Relaxed structures: CaGeO3

In CaGeO3, one Ca atom in 8 was replaced by Zn or Er. All runs used one cell of 40 atoms, in which the atoms and the lattice relaxed.

Zn substituting for Ca in CaGeO3 (Pnma), 1 in 8, relaxed in PBEsol:
40
Lattice="-5.2644 0 -5.2179 5.2845 0 -5.2381 -0.01 -7.4596 5.228" pbc="T T T"
Ca -0.209 -1.9 -7.787
O 1.12 -3.452 -6.767
O 1.143 -0.387 -6.733
O -1.532 -3.531 -6.297
O -1.518 -0.303 -6.304
O 3.743 -0.199 -6.307
O -0.01 -5.595 -5.621
Ca -2.848 -1.874 -5.277
Ca 2.426 -1.856 -5.287
Ge 0.039 -7.437 -5.208
Ge 0.039 -3.753 -5.208
Ge 0.008 -0.008 -5.248
O 0.033 -1.873 -4.834
O 1.61 -3.901 -4.213
O -0.992 -7.059 -3.61
O -0.992 -4.13 -3.61
O -2.507 -1.893 -3
O 2.767 -1.836 -3.01
Ge 2.594 -7.458 -2.632
Ge -2.611 -7.444 -2.591
Zn 0.074 -5.595 -2.57
Ge -2.611 -3.745 -2.591
Ge 2.594 -3.732 -2.632
Ca -0.219 -1.83 -2.559
O 2.254 -5.595 -2.299
O -2.729 -5.595 -2.196
O 1.133 -3.343 -1.505
O 1.11 -0.277 -1.539
O -1.528 -3.427 -1.076
O -0.078 -5.595 -0.544
Ca 2.869 -5.595 -0.004
Ge -0.002 -3.722 -0.02
Ca -2.434 -5.595 0.078
O 0.023 -1.856 0.394
O -3.675 -7.289 1.025
O 1.545 -7.157 1.073
O 1.545 -4.032 1.073
O -1.109 -7.12 1.532
O -1.109 -4.07 1.532
Ca 0.258 -5.595 2.579

Zn substituting for Ca in CaGeO3 (Pnma), 1 in 8, relaxed in r2SCAN:
40
Lattice="-5.2513 0 -5.2199 5.2647 0 -5.2334 -0.0067 -7.453 5.2267" pbc="T T T"
Ca -0.185 -1.893 -7.797
O 1.124 -3.461 -6.748
O 1.144 -0.362 -6.719
O -1.517 -3.559 -6.313
O -1.512 -0.274 -6.313
O 3.741 -0.168 -6.319
O 0.024 -5.59 -5.582
Ca -2.816 -1.876 -5.272
Ca 2.442 -1.851 -5.279
Ge 0.035 -7.432 -5.206
Ge 0.035 -3.747 -5.206
Ge 0.002 -0.005 -5.249
O 0.001 -1.873 -4.864
O 1.582 -3.872 -4.186
O -1.006 -7.065 -3.622
O -1.006 -4.115 -3.622
O -2.506 -1.891 -2.971
O 2.752 -1.836 -2.978
Ge 2.589 -7.451 -2.629
Ge -2.605 -7.436 -2.591
Zn 0.064 -5.59 -2.57
Ge -2.605 -3.743 -2.591
Ge 2.589 -3.728 -2.629
Ca -0.192 -1.833 -2.571
O 2.273 -5.59 -2.327
O -2.72 -5.59 -2.225
O 1.137 -3.365 -1.493
O 1.117 -0.265 -1.522
O -1.518 -3.452 -1.086
O -0.056 -5.59 -0.529
Ca 2.835 -5.59 -0.003
Ge -0.005 -3.721 -0.022
Ca -2.46 -5.59 0.071
O -0.006 -1.853 0.363
O -3.683 -7.308 1.048
O 1.527 -7.178 1.087
O 1.527 -4.001 1.087
O -1.115 -7.128 1.514
O -1.115 -4.051 1.514
Ca 0.229 -5.59 2.594

Zn substituting for Ca in CaGeO3 (Pnma), 1 in 8, relaxed in HISS:
40
Lattice="-5.2146 0 -5.1881 5.2236 0 -5.1972 -0.0045 -7.4027 5.1926" pbc="T T T"
Ca -0.169 -1.877 -7.753
O 1.12 -3.447 -6.695
O 1.141 -0.345 -6.665
O -1.5 -3.56 -6.284
O -1.498 -0.25 -6.279
O 3.719 -0.141 -6.288
O 0.042 -5.552 -5.519
Ge 0.032 -7.384 -5.171
Ge 0.032 -3.72 -5.171
Ca -2.779 -1.864 -5.237
Ca 2.44 -1.837 -5.241
Ge -0.002 -0.004 -5.215
O -0.019 -1.862 -4.854
O 1.557 -3.823 -4.144
O -1.009 -7.025 -3.606
O -1.009 -4.079 -3.606
O -2.483 -1.878 -2.931
O 2.736 -1.824 -2.935
Ge -2.588 -7.386 -2.575
Ge 2.572 -7.401 -2.611
Zn 0.045 -5.552 -2.551
Ge -2.588 -3.718 -2.575
Ge 2.572 -3.703 -2.611
Ca -0.173 -1.825 -2.561
O 2.264 -5.552 -2.337
O -2.703 -5.552 -2.233
O 1.137 -3.356 -1.473
O 1.116 -0.255 -1.502
O -1.503 -3.451 -1.086
O -0.044 -5.552 -0.515
Ca 2.794 -5.552 -0.005
Ge -0.006 -3.698 -0.023
Ca -2.462 -5.552 0.066
O -0.023 -1.839 0.338
O -3.667 -7.281 1.053
O 1.508 -7.151 1.089
O 1.508 -3.953 1.089
O -1.112 -7.089 1.492
O -1.112 -4.015 1.492
Ca 0.21 -5.552 2.588

Zn substituting for Ca in CaGeO3 (Pnma), 1 in 8, relaxed in HSE06:
40
Lattice="-5.2477 0 -5.214 5.2619 0 -5.2284 -0.0071 -7.4442 5.2212" pbc="T T T"
Ca -0.181 -1.89 -7.79
O 1.125 -3.459 -6.74
O 1.146 -0.357 -6.711
O -1.514 -3.556 -6.308
O -1.508 -0.27 -6.308
O 3.74 -0.167 -6.315
O 0.02 -5.583 -5.574
Ca -2.811 -1.872 -5.266
Ca 2.444 -1.85 -5.273
Ge 0.034 -7.424 -5.2
Ge 0.034 -3.743 -5.2
Ge 0.002 -0.006 -5.243
O 0.004 -1.871 -4.862
O 1.577 -3.868 -4.178
O -1.01 -7.061 -3.621
O -1.01 -4.105 -3.621
O -2.501 -1.888 -2.964
O 2.754 -1.834 -2.971
Ge -2.604 -7.428 -2.589
Ge 2.589 -7.442 -2.626
Zn 0.06 -5.583 -2.567
Ge -2.604 -3.738 -2.589
Ge 2.589 -3.724 -2.626
Ca -0.188 -1.832 -2.569
O 2.28 -5.583 -2.327
O -2.72 -5.583 -2.227
O 1.139 -3.365 -1.489
O 1.118 -0.263 -1.519
O -1.515 -3.452 -1.087
O -0.056 -5.583 -0.523
Ca 2.828 -5.583 -0.004
Ge -0.005 -3.716 -0.022
Ca -2.46 -5.583 0.069
O -0.003 -1.851 0.359
O -3.685 -7.298 1.051
O 1.524 -7.174 1.087
O 1.524 -3.993 1.087
O -1.116 -7.122 1.509
O -1.116 -4.044 1.509
Ca 0.225 -5.583 2.592

Er substituting for Ca in CaGeO3 (Pnma), 1 in 8, spin-polarized, relaxed in PBEsol:
40
Lattice="-5.3338 0 -5.2709 5.3439 0 -5.281 -0.005 -7.4875 5.276" pbc="T T T"
Ca -0.214 -1.866 -7.866
O 1.137 -3.452 -6.803
O 1.116 -0.252 -6.826
O -1.541 -3.452 -6.378
O -1.537 -0.294 -6.38
O 3.798 -0.292 -6.383
O -0.091 -5.616 -5.668
Ge 0.005 -3.741 -5.291
Ca -2.89 -1.876 -5.325
Ca 2.449 -1.868 -5.33
Ge 0.002 -0.012 -5.267
O 0.1 -1.878 -4.883
O 1.519 -4.076 -4.142
O -1.109 -7.19 -3.732
O -1.109 -4.041 -3.732
O -2.583 -1.869 -3.035
O 2.756 -1.875 -3.04
Er 0.239 -5.616 -2.691
Ge -2.672 -3.738 -2.631
Ge 2.689 -3.736 -2.641
Ca -0.219 -1.878 -2.59
Ge -2.65 -0.008 -2.636
Ge 2.666 -0.005 -2.637
O -2.722 -5.616 -2.245
O 2.562 -5.616 -2.249
O 1.111 -3.491 -1.55
O 1.132 -0.291 -1.527
O -1.542 -3.449 -1.104
O -0.079 -5.616 -0.418
Ca -2.44 -5.616 0.05
Ca 2.886 -5.616 0.044
Ge -0.003 -3.732 0.009
Ge 0 -0.002 -0.015
O 0.094 -1.866 0.393
O -3.825 -7.155 1.139
O 1.543 -7.197 1.107
O 1.543 -4.034 1.107
O -1.128 -7.187 1.529
O -1.128 -4.044 1.529
Ca 0.241 -5.616 2.589

Er substituting for Ca in CaGeO3 (Pnma), 1 in 8, spin-polarized, relaxed in r2SCAN:
40
Lattice="-5.3259 0 -5.2757 5.3382 0 -5.288 -0.0061 -7.4893 5.2819" pbc="T T T"
Ca -0.187 -1.869 -7.882
O 1.15 -3.476 -6.794
O 1.124 -0.231 -6.824
O -1.527 -3.475 -6.397
O -1.522 -0.276 -6.4
O 3.805 -0.27 -6.403
O -0.077 -5.617 -5.647
Ge 0.005 -3.743 -5.298
Ca -2.864 -1.875 -5.325
Ca 2.468 -1.87 -5.331
Ge 0.002 -0.014 -5.274
O 0.085 -1.881 -4.915
O 1.499 -4.068 -4.126
O -1.112 -7.198 -3.741
O -1.112 -4.036 -3.741
O -2.592 -1.869 -3.013
O 2.74 -1.875 -3.019
Er 0.233 -5.617 -2.692
Ge -2.668 -3.74 -2.632
Ge 2.69 -3.734 -2.644
Ca -0.193 -1.876 -2.6
Ge -2.642 -0.01 -2.638
Ge 2.664 -0.005 -2.639
O -2.702 -5.617 -2.274
O 2.558 -5.617 -2.276
O 1.118 -3.514 -1.542
O 1.144 -0.269 -1.513
O -1.528 -3.468 -1.119
O -0.065 -5.617 -0.413
Ca -2.459 -5.617 0.04
Ca 2.859 -5.617 0.04
Ge -0.005 -3.73 0.008
Ge -0.001 -0.001 -0.016
O 0.079 -1.864 0.367
O 1.527 -7.219 1.121
O 1.527 -4.015 1.121
O -3.839 -7.166 1.162
O -1.141 -7.205 1.516
O -1.141 -4.029 1.516
Ca 0.222 -5.617 2.601
